Tetragonal Cs2CuCl4 from first principles

This crystal was modelled from Cs2CrCl4 (I4/mmm) by replacing Cr by Cu.

We optimised the atoms and lattice with plane-wave PBEsol in GPAW, keeping the symmetry. We then ran PBE (VASP) on the result. For comparison we relaxed it with the machine-learned potential SevenNet-l3i5.

Computing times, on virtual CPUs of a shared server
Method | k-points | One run
PBEsol (GPAW) | 8×8×8 | 6.8 min on 8 CPUs
PBE (VASP) | 8×8×8 | not given
SevenNet-l3i5 | n/a | under 1 s on 1 CPU
One run is the wall time to compute the 7-atom cell from scratch, at fixed geometry with those k-points, plus any analysis of its bands, orbitals and charges, which differs between methods.

A machine-learned potential finds that this structure, once disturbed, distorts and gains at least 21 meV per atom. The density of states is a broadened average over interpolated bands, and can be 20% or more from the value at the Fermi level itself. PBEsol often misses the gap of magnetic compounds like this one. The spins were started parallel, and another order may lie lower.

data_Cs2CuCl4
_symmetry_space_group_name_H-M 'I4/mmm'
_symmetry_Int_Tables_number 139
_cell_length_a 4.979
_cell_length_b 4.979
_cell_length_c 16.296
_cell_angle_alpha 90
_cell_angle_beta 90
_cell_angle_gamma 90
loop_
_atom_site_label
_atom_site_fract_x
_atom_site_fract_y
_atom_site_fract_z
Cl1 0 0.5 0
Cl2 0 0 0.143
Cu1 0 0 0
Cs1 0 0 0.3575

At 0 K, SevenNet-l3i5 finds almost no stiffness against one strain.

Method | Formation energy (eV/atom) | Spin moment per atom (μB) | Volume per atom (Å³) | Density of states at E_F (states/eV per atom)
PBEsol | −1.442 | 0.08 | 28.86 | 0.43
SevenNet-l3i5 | −1.399 | n/a | 31.04 | n/a
PBE | n/a | 0.09 | n/a | 0.36

It has no band gap in PBEsol, and the states at the Fermi level are mainly Cu d and Cl p.

A sample of this composition has been made, with a cell that fits Pnma (quoted by Vachon et al., 2006).